Relaxed structures: Ti2VSn

In Ti2VSn, every V atom was replaced by Nb, Mo or Ta. Each began in the structure of Ti2VSn, and the atoms and the lattice relaxed within its symmetry.

Ti2VSn (Ama2), relaxed in PBEsol:
{"group": "Ama2", "cell": {"a": 5.077, "b": 7.348, "c": 7.053}, "sites": [["Sn", "4b", 0.25, 0.2469, 0.7476], ["Ti", "4a", 0, 0, 0.0072], ["Ti", "4b", 0.25, 0.3777, 0.1226], ["V", "4b", 0.25, 0.1139, 0.363]]}

Ti2VSn (Ama2), relaxed in r2SCAN+SOC:
{"group": "Ama2", "cell": {"a": 5.128, "b": 7.446, "c": 7.083}, "sites": [["Sn", "4b", 0.25, 0.2442, 0.7472], ["Ti", "4a", 0, 0, 0.0114], ["Ti", "4b", 0.25, 0.3769, 0.1216], ["V", "4b", 0.25, 0.1124, 0.3601]]}

Ti2NbSn (Ama2), relaxed in r2SCAN+SOC:
{"group": "Ama2", "cell": {"a": 5.299, "b": 7.435, "c": 7.36}, "sites": [["Nb", "4b", 0.25, 0.1223, 0.3645], ["Sn", "4b", 0.25, 0.2419, 0.7482], ["Ti", "4a", 0, 0, 0.0097], ["Ti", "4b", 0.25, 0.3707, 0.118]]}

Ti2MoSn (Ama2), relaxed in PBEsol:
{"group": "Ama2", "cell": {"a": 5.142, "b": 7.14, "c": 7.307}, "sites": [["Mo", "4b", 0.25, 0.1293, 0.3716], ["Sn", "4b", 0.25, 0.2464, 0.7484], ["Ti", "4a", 0, 0, 0.0057], ["Ti", "4b", 0.25, 0.3663, 0.1147]]}

Ti2MoSn (Ama2), relaxed in r2SCAN+SOC:
{"group": "Ama2", "cell": {"a": 5.207, "b": 7.193, "c": 7.344}, "sites": [["Mo", "4b", 0.25, 0.1308, 0.3701], ["Sn", "4b", 0.25, 0.2463, 0.7487], ["Ti", "4a", 0, 0, 0.0064], ["Ti", "4b", 0.25, 0.3663, 0.1152]]}

Ti2TaSn (Ama2), relaxed in PBEsol:
{"group": "Ama2", "cell": {"a": 5.179, "b": 7.514, "c": 7.252}, "sites": [["Sn", "4b", 0.25, 0.2393, 0.7473], ["Ta", "4b", 0.25, 0.1134, 0.3625], ["Ti", "4a", 0, 0, 0.0101], ["Ti", "4b", 0.25, 0.3743, 0.1206]]}

Ti2TaSn (Ama2), relaxed in r2SCAN+SOC:
{"group": "Ama2", "cell": {"a": 5.216, "b": 7.588, "c": 7.305}, "sites": [["Sn", "4b", 0.25, 0.2395, 0.7471], ["Ta", "4b", 0.25, 0.1129, 0.362], ["Ti", "4a", 0, 0, 0.0108], ["Ti", "4b", 0.25, 0.3743, 0.1205]]}

Ti2NbSn (Ama2), held on the lattice of Ti2VSn, relaxed in r2SCAN:
{"group": "Ama2", "cell": {"a": 5.129, "b": 7.44, "c": 7.089}, "sites": [["Nb", "4b", 0.25, 0.1172, 0.363], ["Sn", "4b", 0.25, 0.2424, 0.7479], ["Ti", "4a", 0, 0, 0.0066], ["Ti", "4b", 0.25, 0.3755, 0.1228]]}

Ti2NbSn (Ama2), held on the lattice of Ti2VSn, relaxed in PBEsol:
{"group": "Ama2", "cell": {"a": 5.077, "b": 7.347, "c": 7.054}, "sites": [["Nb", "4b", 0.25, 0.118, 0.3639], ["Sn", "4b", 0.25, 0.2422, 0.748], ["Ti", "4a", 0, 0, 0.0059], ["Ti", "4b", 0.25, 0.3753, 0.1226]]}

Ti2NbSn (Ama2), held on the lattice of Ti2VSn, relaxed in r2SCAN+SOC:
{"group": "Ama2", "cell": {"a": 5.128, "b": 7.446, "c": 7.083}, "sites": [["Nb", "4b", 0.25, 0.1169, 0.3628], ["Sn", "4b", 0.25, 0.2422, 0.7479], ["Ti", "4a", 0, 0, 0.0068], ["Ti", "4b", 0.25, 0.3758, 0.1229]]}
